MgV2S4O2 (Cm)

MgV2S4O2 was modelled from MgV2O6 (C2/m) by replacing 66.7% of the O by S in an ordered pattern.

We optimised the atoms and lattice with plane-wave r2SCAN in our DFT code, keeping the symmetry. We then ran the hybrid HSE06 (VASP) on the result. For comparison we relaxed it with PBEsol (our DFT code).

Computing times, on virtual CPUs of a shared Intel Xeon server
Method | k-points | One run
r2SCAN (our DFT code) | 8×8×4 | 3.4 min on 1 CPU
PBEsol (our DFT code) | 8×8×4 | 2.4 min on 1 CPU
SCAN (VASP) | 8×8×4 | not given
HLE17 (VASP) | 8×8×4 | not given
r2SCAN0 (VASP) | 4×4×2 | not given
HSE06 (VASP) | 4×4×2 | not given
One run is the wall time to compute the 9-atom cell from scratch, at fixed geometry with those k-points, plus any analysis of its bands, orbitals and charges, which differs between methods.

An atom moved by 1.4 Å as the cell relaxed, so its bonds may not be those that it was built with. The cell's proportions changed by 46% as it relaxed. The formation energy's elemental references include the S8 molecule.

Band gap (eV): r2SCAN gives 0.11, HSE06 gives 0.73, PBEsol gives 0.00
Formation energy (eV/atom): r2SCAN gives −1.412, PBEsol gives −1.251
Volume per atom (Å³): r2SCAN gives 19.53, PBEsol gives 18.59
Bulk modulus (GPa): PBEsol gives 25
Shear modulus (GPa): PBEsol gives 14
Debye temperature from elasticity (K): PBEsol gives 279

r2SCAN0 typically makes a semiconductor's gap 0.7 eV too wide. The hybrid r2SCAN0 in the program VASP disagrees on the band gap, giving 1.53 eV.

At 0 K, r2SCAN finds no imaginary vibration at the zone centre.

The crystal is monoclinic (Cm). Its primitive cell in fractional coordinates:
a, b, c = 6.409, 6.409, 8.57 Å; α, β, γ = 84.14°, 84.14°, 30.15°
S 0.1913 0.1913 0.8217
S 0.7926 0.7926 0.1433
S 0.8804 0.8804 0.5547
S 0.5233 0.5233 0.1951
O 0.1646 0.1646 0.3999
O 0.4403 0.4403 0.8624
Mg 0.9897 0.9897 0.983
V 0.3507 0.3507 0.7227
V 0.667 0.667 0.3172

Mg has 2 O at 2.09 and 4 S at 2.53 to 2.72 Å.